Relaxed structures from a DFT study of interstitial O in GeSe2 (I-42d)

They can include metastable forms and reference structures, such as a clean host or a free molecule. Learned potentials proposed many of the starting structures, and made any amorphous part.

A periodic cell (Ge16OSe32, charge +3, net moment 1 μB), relaxed in DD-RSH-CAM:
49
Lattice="-11.5864 0 0 0 -11.5864 0 -5.7932 -5.7932 9.6418" pbc="T T T"
Ge -0.044 -0.026 0.006
Se -4.413 -9.933 1.13
Se -1.597 -7.245 1.099
O -11.179 -4.453 1.07
Se -10.241 -10.164 1.232
Se -7.267 -7.094 1.184
Se -4.291 -4.338 1.182
Se -1.506 -1.46 1.24
Se -7.131 -1.355 1.206
Ge -11.918 -3.253 2.132
Se -8.707 -4.69 2.156
Ge -11.726 -8.668 2.296
Ge -5.582 -2.736 2.294
Ge -5.855 -8.594 2.439
Se -9.648 -2.499 2.78
Se -7.372 -10.036 3.507
Se -13.119 -10.069 3.572
Se -10.355 -7.215 3.612
Se -4.41 -7.19 3.64
Se -4.294 -12.969 3.671
Se -6.948 -4.351 3.724
Se -13.13 -4.396 3.754
Ge -8.809 -8.642 4.744
Ge -2.981 -8.661 4.794
Ge -14.492 -14.416 4.921
Ge -8.629 -3.02 4.989
Se -10.273 -10.144 5.845
Se -7.358 -12.901 5.877
Se -7.359 -7.218 5.939
Se -4.41 -10.102 6.004
Se -10.164 -4.382 6.047
Se -13.08 -12.968 6.139
Se -13.145 -7.254 6.05
Se -4.379 -4.238 6.118
Ge -8.847 -11.502 7.129
Ge -14.549 -11.461 7.255
Ge -14.568 -5.8 7.255
Ge -8.718 -5.843 7.273
Se -7.361 -10.074 8.246
Se -13.115 -15.921 8.417
Se -10.24 -12.93 8.382
Se -13.096 -9.991 8.45
Se -10.227 -7.202 8.427
Se -7.315 -15.985 8.476
Se -16.001 -7.25 8.451
Se -15.924 -12.786 8.655
Ge -11.568 -17.246 9.593
Ge -6.043 -11.478 9.6
Ge -11.616 -11.444 9.589

A periodic cell (Ge16OSe32, charge +2), relaxed in DD-RSH-CAM:
49
Lattice="-11.5864 0 0 0 -11.5864 0 -5.7932 -5.7932 9.6418" pbc="T T T"
Ge -0.045 -0.046 0.001
Se -4.457 -9.924 1.116
Se -1.564 -7.26 1.109
O -11.14 -4.44 1.092
Se -10.254 -10.194 1.241
Se -7.299 -7.031 1.205
Se -4.327 -4.342 1.194
Se -1.499 -1.488 1.224
Se -7.137 -1.396 1.19
Se -8.664 -4.565 2.174
Ge -11.887 -3.249 2.162
Ge -11.737 -8.716 2.34
Ge -5.58 -2.727 2.333
Ge -5.892 -8.565 2.418
Se -9.663 -2.408 2.831
Se -7.353 -10.044 3.507
Se -13.188 -10.114 3.56
Se -10.328 -7.282 3.56
Se -4.421 -7.189 3.625
Se -4.246 -12.936 3.652
Se -13.125 -4.419 3.747
Se -6.941 -4.284 3.759
Ge -8.83 -8.672 4.733
Ge -2.994 -8.663 4.785
Ge -14.49 -14.429 4.9
Ge -8.648 -14.579 5.011
Se -7.346 -12.908 5.928
Se -10.256 -10.169 5.869
Se -7.379 -7.239 5.933
Se -4.405 -10.107 6.007
Se -13.161 -7.207 5.994
Se -13.084 -13 6.127
Se -10.178 -4.376 6.055
Se -4.398 -4.219 6.111
Ge -14.517 -11.457 7.242
Ge -8.833 -11.505 7.172
Ge -14.593 -5.803 7.228
Ge -8.737 -5.856 7.259
Se -7.336 -10.077 8.278
Se -13.003 -9.993 8.306
Se -13.143 -15.941 8.411
Se -10.197 -12.94 8.44
Se -16.015 -7.263 8.421
Se -10.245 -7.205 8.429
Se -7.322 -16.012 8.469
Se -15.897 -12.775 8.648
Ge -11.598 -17.256 9.597
Ge -6.006 -11.478 9.635
Ge -11.638 -11.437 9.565

A periodic cell (Ge16OSe32, charge +1, net moment 1 μB), relaxed in DD-RSH-CAM:
49
Lattice="-11.5864 0 0 0 -11.5864 0 -5.7932 -5.7932 9.6418" pbc="T T T"
Ge -0.183 -5.571 0.077
Se -10.275 -10.133 1.15
Se -4.417 -10.098 1.131
Se -7.261 -7.234 1.117
O -11.076 -4.325 1.129
Se -1.535 -7.175 1.172
Se -4.373 -4.387 1.233
Se -7.214 -1.471 1.193
Se -1.49 -1.5 1.151
Se -8.511 -4.71 2.102
Ge -11.735 -3.109 2.23
Ge -11.726 -8.7 2.337
Ge -5.838 -8.689 2.381
Ge -5.644 -2.765 2.364
Se -10.08 -13.333 3.266
Se -13.171 -10.122 3.54
Se -7.326 -10.105 3.526
Se -4.256 -12.953 3.619
Se -10.292 -7.309 3.569
Se -4.428 -7.25 3.59
Se -13.127 -4.361 3.654
Se -7.007 -4.245 3.796
Ge -8.79 -8.702 4.733
Ge -2.981 -8.684 4.776
Ge -8.802 -14.488 4.877
Ge -14.471 -14.427 4.863
Se -10.203 -10.191 5.891
Se -7.372 -7.235 5.926
Se -7.358 -13.007 5.987
Se -4.398 -10.11 6.008
Se -13.148 -7.223 5.967
Se -10.205 -4.401 5.983
Se -13.098 -12.99 6.122
Se -4.359 -4.23 6.084
Ge -8.776 -11.537 7.187
Ge -14.565 -5.803 7.208
Ge -8.765 -5.832 7.208
Ge -14.525 -11.467 7.25
Se -7.361 -10.052 8.337
Se -12.973 -10.037 8.292
Se -13.11 -15.979 8.425
Se -7.317 -15.994 8.396
Se -10.173 -12.953 8.445
Se -16.002 -7.236 8.406
Se -10.218 -7.239 8.404
Se -15.92 -12.72 8.7
Ge -11.645 -11.495 9.579
Ge -11.627 -5.783 9.608
Ge -5.867 -5.825 9.604

A periodic cell (Ge16OSe32), relaxed in DD-RSH-CAM:
49
Lattice="-11.5864 0 0 0 -11.5864 0 -5.7932 -5.7932 9.6418" pbc="T T T"
Ge -0.165 -5.575 0.046
Ge -5.835 -0.071 0.116
Se -4.124 -4.256 0.948
Se -1.669 -1.559 0.854
Se -10.381 -10.162 1.069
Se -1.575 -7.136 1.144
O -11.149 -4.282 1.104
Se -4.382 -10.139 1.2
Se -7.119 -7.145 1.154
Se -7.098 -1.614 1.4
Ge -11.934 -3.053 2.115
Ge -11.764 -8.678 2.279
Ge -5.785 -8.655 2.386
Ge -5.405 -2.917 2.431
Se -8.448 -4.369 2.923
Se -10.64 -13.088 3.319
Se -10.272 -7.282 3.434
Se -7.303 -10.06 3.516
Se -4.095 -12.948 3.622
Se -13.117 -10.115 3.561
Se -13.198 -4.379 3.604
Se -4.369 -7.278 3.668
Se -6.369 -4.454 3.957
Ge -9.278 -2.935 4.595
Ge -8.82 -8.669 4.667
Ge -2.921 -8.71 4.831
Ge -14.374 -14.401 4.919
Se -7.555 -13.23 5.626
Se -10.199 -10.196 5.831
Se -7.498 -7.127 5.876
Se -13.09 -7.235 6.016
Se -4.322 -10.161 6.053
Se -10.495 -4.263 6.132
Se -13.008 -12.991 6.225
Se -4.24 -4.176 6.217
Ge -8.739 -11.672 6.979
Ge -8.931 -5.711 7.128
Ge -14.469 -11.503 7.346
Ge -14.509 -5.835 7.283
Se -7.265 -10.195 8.098
Se -7.357 -15.943 8.263
Se -10.136 -12.986 8.346
Se -16.057 -7.256 8.348
Se -10.252 -7.199 8.381
Se -12.986 -10.058 8.459
Se -13.166 -16.056 8.655
Se -15.889 -12.763 8.761
Ge -5.973 -5.83 9.479
Ge -11.477 -11.489 9.585

A periodic cell (Ge16OSe32, charge -1, net moment 1 μB), relaxed in DD-RSH-CAM:
49
Lattice="-11.5864 0 0 0 -11.5864 0 -5.7932 -5.7932 9.6418" pbc="T T T"
Ge -5.828 -11.637 0.097
O -11.06 -4.491 0.947
Se -4.191 -4.267 0.95
Se -1.466 -1.665 0.964
Se -10.334 -10.168 1.091
Se -1.608 -7.24 1.095
Se -4.408 -10.1 1.203
Se -7.181 -7.153 1.177
Se -7.125 -1.571 1.366
Ge -11.49 -3.145 2.123
Ge -11.755 -8.698 2.268
Ge -5.822 -8.642 2.403
Ge -5.463 -2.906 2.416
Se -8.625 -4.131 2.901
Se -10.286 -7.264 3.424
Se -7.328 -10.056 3.543
Se -13.095 -4.367 3.508
Se -4.099 -12.973 3.576
Se -13.131 -10.11 3.557
Se -10.728 -12.857 3.73
Se -4.387 -7.27 3.68
Se -6.495 -4.412 3.907
Ge -9.29 -14.35 4.711
Ge -8.834 -8.635 4.681
Ge -14.308 -14.446 4.801
Ge -2.934 -8.711 4.838
Se -7.504 -13.197 5.765
Se -10.214 -10.103 5.904
Se -7.482 -7.106 5.867
Se -4.367 -10.16 6.029
Se -13.065 -7.267 6.009
Se -13.029 -12.965 6.143
Se -4.204 -4.218 6.097
Se -10.442 -4.245 6.19
Ge -8.759 -11.623 7.011
Ge -14.484 -5.829 7.234
Ge -8.885 -5.694 7.161
Ge -14.55 -11.587 7.292
Se -7.307 -10.182 8.143
Se -7.286 -15.971 8.304
Se -10.192 -12.955 8.342
Se -16 -7.239 8.343
Se -10.19 -7.187 8.431
Se -16.013 -12.938 8.54
Se -13.142 -10.128 8.504
Se -13.143 -16.04 8.603
Ge -5.932 -5.876 9.536
Ge -11.551 -11.494 9.597
Ge -5.982 -11.503 9.591

A periodic cell (Ge16OSe32, charge -2), relaxed in DD-RSH-CAM:
49
Lattice="-11.5864 0 0 0 -11.5864 0 -5.7932 -5.7932 9.6418" pbc="T T T"
Ge -5.747 -0.031 0.024
Ge -11.569 -11.611 0.103
Ge -0.328 -5.399 0.208
Se -1.464 -7.391 1.007
Se -7.189 -7.258 1.117
Se -10.117 -10.114 1.206
Se -4.339 -10.133 1.209
Se -10.04 -4.355 1.198
Se -4.366 -4.354 1.198
O -1.336 -4.318 1.225
Se -7.181 -1.433 1.265
Se -1.443 -1.281 1.393
Ge -11.872 -3.256 2.224
Ge -11.586 -8.636 2.31
Ge -5.755 -8.641 2.379
Ge -5.784 -2.939 2.438
Se -10.276 -13.226 3.548
Se -10.147 -7.207 3.524
Se -4.294 -13.141 3.646
Se -7.226 -10.058 3.557
Se -12.998 -10.042 3.602
Se -4.311 -7.213 3.578
Se -7.219 -4.354 3.635
Se -12.895 -4.361 4.131
Ge -8.73 -8.66 4.73
Ge -8.789 -2.918 4.735
Ge -14.461 -8.647 4.803
Ge -14.473 -14.503 4.982
Se -10.153 -10.177 5.823
Se -7.293 -7.239 5.944
Se -7.33 -13.143 5.976
Se -4.322 -10.055 5.985
Se -10.102 -4.424 6.048
Se -13.131 -12.921 6.084
Se -13.081 -7.242 6.107
Se -4.36 -4.31 6.203
Ge -8.694 -11.567 7.064
Ge -8.649 -5.812 7.248
Ge -14.606 -11.554 7.306
Ge -14.514 -5.808 7.312
Se -7.184 -10.092 7.967
Se -7.178 -16.003 8.44
Se -10.117 -12.931 8.381
Se -13.037 -10.119 8.404
Se -13.012 -15.995 8.488
Se -16.11 -12.815 8.482
Se -15.914 -7.25 8.542
Se -10.077 -7.245 8.479
Ge -11.594 -11.533 9.59

A periodic cell (Ge16OSe32, charge -1, net moment 1 μB), relaxed in DD-RSH-CAM:
49
Lattice="-11.5864 0 0 0 -11.5864 0 -5.7932 -5.7932 9.6418" pbc="T T T"
Ge -11.56 -11.555 0.024
Ge -0.192 -5.535 0.257
Se -1.434 -7.382 1.13
Se -7.218 -7.268 1.149
Se -10.112 -10.131 1.212
Se -4.374 -10.135 1.204
Se -9.985 -4.336 1.187
Se -4.407 -4.347 1.196
Se -7.215 -1.422 1.232
O -1.306 -4.325 1.273
Se -1.428 -1.306 1.26
Ge -11.726 -3.103 2.18
Ge -11.565 -8.699 2.389
Ge -5.785 -8.664 2.399
Ge -5.812 -2.905 2.415
Se -10.277 -13.148 3.557
Se -4.284 -13.112 3.582
Se -13.005 -10.111 3.632
Se -7.242 -10.084 3.592
Se -4.331 -7.255 3.605
Se -10.149 -7.236 3.58
Se -7.237 -4.29 3.663
Se -12.922 -4.386 3.854
Ge -8.784 -14.441 4.767
Ge -14.473 -8.692 4.811
Ge -8.701 -8.659 4.78
Ge -14.484 -2.938 4.867
Se -10.117 -10.131 5.948
Se -7.321 -13.064 6.008
Se -13.122 -13.006 6.044
Se -4.325 -10.113 6.008
Se -7.277 -7.223 5.988
Se -10.113 -4.36 6.042
Se -13.076 -7.242 6.051
Se -4.345 -4.353 6.081
Ge -8.681 -11.541 7.183
Ge -8.669 -5.776 7.237
Ge -14.592 -11.622 7.285
Ge -14.498 -5.802 7.26
Se -7.169 -10.075 8.214
Se -13.035 -15.963 8.447
Se -7.196 -15.939 8.409
Se -10.087 -12.955 8.446
Se -13.031 -10.182 8.363
Se -10.109 -7.206 8.45
Se -16.097 -12.884 8.507
Se -15.932 -7.221 8.472
Ge -11.609 -11.569 9.613
Ge -11.58 -5.8 9.64

A periodic cell (Ge16OSe32, charge +4), relaxed in DD-RSH-CAM:
49
Lattice="-11.5864 0 0 0 -11.5864 0 -5.7932 -5.7932 9.6418" pbc="T T T"
Ge -5.558 -0.145 0.149
Ge -0.276 -11.44 0.186
Se -1.586 -7.307 1.042
Se -7.06 -7.119 1.144
O -11.217 -10.155 1.216
Se -8.6 -10.17 1.22
Se -4.128 -10.176 1.224
Se -10.306 -4.355 1.207
Se -4.207 -4.303 1.222
Se -7.101 -1.61 1.211
Se -1.611 -1.423 1.334
Ge -11.843 -8.846 2.236
Ge -5.537 -8.541 2.236
Ge -5.707 -3.041 2.533
Ge -11.703 -2.886 2.453
Se -10.123 -7.478 3.133
Se -7.194 -10.136 3.183
Se -10.041 -13.102 3.461
Se -7.261 -4.447 3.613
Se -4.392 -13.083 3.741
Se -4.326 -7.173 3.689
Se -13.126 -10.081 3.776
Se -13.054 -4.31 3.753
Ge -8.831 -8.74 4.622
Ge -8.688 -2.961 4.79
Ge -14.476 -14.438 4.96
Ge -14.502 -8.584 4.964
Se -10.146 -10.301 5.764
Se -7.33 -7.371 5.834
Se -7.238 -13.077 5.941
Se -10.165 -4.454 5.89
Se -13.04 -12.998 6.141
Se -4.359 -10.033 6.145
Se -4.379 -4.217 6.248
Se -13.135 -7.11 6.25
Ge -8.668 -11.597 7.106
Ge -8.724 -5.88 7.09
Ge -14.474 -11.491 7.306
Ge -14.65 -5.75 7.439
Se -7.32 -15.971 8.27
Se -10.156 -12.961 8.319
Se -7.273 -10.138 8.321
Se -10.133 -7.309 8.347
Se -15.896 -12.957 8.497
Se -12.987 -10.026 8.458
Se -13.027 -15.941 8.873
Se -15.951 -7.031 8.904
Ge -5.909 -11.582 9.604
Ge -11.452 -11.437 9.573

A periodic cell (Ge16OSe32, charge -1, net moment 1 μB), relaxed in HSE06:
49
Lattice="-11.5864 0 0 0 -11.5864 0 -5.7932 -5.7932 9.6418" pbc="T T T"
Ge -5.827 -0.048 0.011
Ge -0.159 -11.577 0.145
Ge -11.5 -5.566 0.279
Se -7.12 -7.115 1.029
Se -4.393 -10.174 1.194
Se -7.186 -1.544 1.24
Se -10.335 -10.118 1.338
Se -1.609 -1.458 1.299
Se -1.484 -7.034 1.454
Se -4.177 -4.413 1.463
O -11.027 -4.194 1.458
Ge -5.829 -8.643 2.296
Ge -11.731 -8.606 2.526
Ge -11.773 -2.97 2.466
Ge -5.759 -2.991 2.462
Se -7.36 -10.024 3.433
Se -10.227 -13.114 3.523
Se -7.353 -4.367 3.542
Se -4.42 -7.311 3.632
Se -4.405 -13.114 3.725
Se -10.212 -7.229 3.711
Se -13.073 -10.1 3.767
Se -13.116 -4.307 3.896
Ge -8.693 -8.649 4.817
Ge -8.752 -2.895 4.755
Ge -3.1 -8.799 4.902
Ge -14.549 -14.445 5.046
Se -7.231 -13.102 5.911
Se -4.658 -10.254 5.867
Se -10.003 -10.265 5.955
Se -10.146 -4.323 6.037
Se -7.269 -7.232 6.058
Se -4.428 -4.377 6.13
Se -13.278 -7.37 6.171
Se -13.281 -12.869 6.288
Ge -8.513 -11.617 7.242
Ge -8.725 -5.779 7.234
Ge -15.082 -11.734 7.353
Ge -14.629 -5.832 7.359
Se -12.3 -10.047 8.137
Se -16.514 -13.259 8.321
Se -10.199 -7.231 8.373
Se -13.12 -16.006 8.509
Se -7.317 -15.951 8.491
Se -9.902 -13.074 8.464
Se -7.306 -10.11 8.538
Se -16.057 -7.21 8.63
Se -14.406 -10.346 9.158
Ge -11.256 -11.555 9.634

A periodic cell (Ge16OSe32, charge -1, net moment 1 μB), relaxed in DD-RSH-CAM:
49
Lattice="-11.5864 0 0 0 -11.5864 0 -5.7932 -5.7932 9.6418" pbc="T T T"
Ge -5.826 -0.05 0.01
Ge -0.158 -11.578 0.143
Ge -11.488 -5.538 0.278
Se -7.116 -7.124 1.032
Se -4.396 -10.176 1.193
Se -7.18 -1.547 1.236
Se -10.335 -10.115 1.331
Se -1.605 -1.458 1.298
Se -1.462 -7.017 1.446
Se -4.182 -4.418 1.465
O -11.068 -4.192 1.454
Ge -5.826 -8.647 2.301
Ge -11.723 -8.599 2.519
Ge -11.782 -2.977 2.459
Ge -5.757 -2.991 2.462
Se -7.353 -10.029 3.441
Se -10.231 -13.124 3.507
Se -4.412 -7.312 3.628
Se -7.345 -4.364 3.55
Se -4.405 -13.116 3.727
Se -10.205 -7.236 3.716
Se -13.066 -10.093 3.756
Se -13.117 -4.306 3.897
Ge -8.759 -2.897 4.749
Ge -8.689 -8.656 4.821
Ge -3.091 -8.797 4.896
Ge -14.551 -14.445 5.045
Se -7.242 -13.105 5.908
Se -4.644 -10.252 5.866
Se -9.999 -10.266 5.965
Se -10.143 -4.328 6.034
Se -7.272 -7.23 6.055
Se -4.422 -4.376 6.133
Se -13.278 -7.37 6.17
Se -13.286 -12.87 6.285
Ge -8.508 -11.616 7.249
Ge -8.726 -5.781 7.235
Ge -15.084 -11.738 7.352
Ge -14.626 -5.834 7.36
Se -12.316 -10.048 8.153
Se -16.537 -13.242 8.317
Se -10.199 -7.232 8.375
Se -13.121 -16.01 8.51
Se -7.319 -15.952 8.491
Se -9.895 -13.065 8.478
Se -7.303 -10.102 8.539
Se -16.055 -7.208 8.63
Se -14.424 -10.37 9.165
Ge -11.264 -11.553 9.637
